Computed properties of ZrScCu2Si2 (P21/m)

ZrScCu2Si2 was derived from ZrCuSi (Pnma) by making a 1 + 1 superlattice of Zr and Sc (100) planes.

We optimised the atoms and lattice with plane-wave r2SCAN in VASP, keeping the symmetry. For comparison we relaxed it with PBEsol (VASP) and the machine-learned potential PET-OMat-S.

Computing times, on virtual CPUs of a shared Intel Xeon server
Method | k-points | One run
r2SCAN (VASP) | 8×5×4 | not given
r2SCAN (GPAW) | 8×5×4 | 10 min on 8 CPUs
PBEsol (VASP) | 8×5×4 | not given
TM (VASP) | 8×5×4 | not given
PET-OMat-S | n/a | under 1 s on 1 CPU
One run is the wall time to compute the 12-atom cell from scratch, at fixed geometry with those k-points, plus any analysis of its bands, orbitals and charges, which differs between methods.

The density of states is a broadened average over interpolated bands, and can be 20% or more from the value at the Fermi level itself.

The crystal is monoclinic, P21/m (No. 11), with a = 6.521 Å, b = 3.959 Å, c = 7.206 Å, β = 90.2°. Its sites are Si 2e (0.225, 3/4, 0.398), 2e (0.277, 1/4, 0.901); Cu 2e (0.331, 3/4, 0.076), 2e (0.167, 1/4, 0.572); Sc 2e (0.508, 1/4, 0.299); Zr 2e (0.007, 1/4, 0.198).

Property | Method and value
Formation energy (eV/atom) | r2SCAN gives −0.693, PBEsol gives −0.719, PET-OMat-S gives −0.656
Volume per atom (Å³) | r2SCAN gives 15.50, PBEsol gives 15.19, PET-OMat-S gives 15.60
Bulk modulus (GPa) | PET-OMat-S gives 128
Density of states within 0.4 eV of E_F (states/eV per atom) | r2SCAN gives 0.43, PBEsol gives 0.47

It has no band gap in r2SCAN, and the states at the Fermi level are mainly Zr d and Sc d.

At 0 K, PET-OMat-S finds no imaginary vibration in a supercell of 48 atoms.